Orthorhombic Y3Cu3AlIn2 from first principles

This crystal was built from YCuIn (P-62m) by replacing 33.3% of the In by Al in an ordered pattern.

How was it computed?
The geometry is from r2SCAN (VASP, 500 eV cutoff) under symmetry constraints. Single-point runs followed with the hybrid HSE06 (VASP). Values from PBEsol (GPAW) and the machine-learned potential PET-OMat-S follow a separate relaxation.

Computing times, on virtual CPUs of a shared Intel Xeon server
Method | k-points | One run
r2SCAN (VASP) | 5×5×8 | not given
r2SCAN (GPAW) | 5×5×8 | 2.9 min on 8 CPUs
PBEsol (GPAW) | 5×5×8 | 2.3 min on 4 CPUs
mBEEF (VASP) | 5×5×8 | not given
HSE06 (VASP) | 6×6×8 | not given
PET-OMat-S | n/a | under 1 s on 1 CPU
One run is the wall time to compute the 9-atom cell from scratch, at fixed geometry with those k-points, plus any analysis of its bands, orbitals and charges, which differs between methods. HSE06 (VASP) takes its exact exchange from every second k-point along each axis.

HSE06 tends to make a metal's bands too wide and its moments too large, so a GGA is often nearer to measurement. The density of states is a broadened average over interpolated bands, and can be 20% or more from the value at the Fermi level itself. The k-mesh alone can make changes of about 3% in the density of states, so its trend here is hardly resolved.

Where are the atoms?
The crystal is orthorhombic (Amm2). Its primitive cell in POSCAR format:
Y3Cu3AlIn2
1.0
7.2903 0 0
-3.6452 6.3979 0
0 0 3.9176
Cu Y Al In
3 3 1 2
Direct
0.98 0 0
0.3439 0.6761 0.5
0.6678 0.3239 0.5
0.419 0 0
0.5894 0.5915 0
0.9979 0.4085 0
0.7549 0 0.5
0.2484 0.2497 0.5
0.9988 0.7503 0.5

What does the calculation predict?
Method | Formation energy (eV/atom) | Volume per atom (Å³) | Bulk modulus (GPa) | Density of states within 0.4 eV of E_F (states/eV per atom)
r2SCAN | −0.508 | 20.30 | n/a | 0.47
HSE06 | n/a | n/a | n/a | 0.38
PBEsol | −0.487 | 19.69 | n/a | 0.52
PET-OMat-S | −0.445 | 20.53 | 76 | n/a

It has no band gap in r2SCAN. It has none in HSE06 either.

What is known of its stability?
At 0 K, PET-OMat-S finds no imaginary vibration in a supercell of 18 atoms.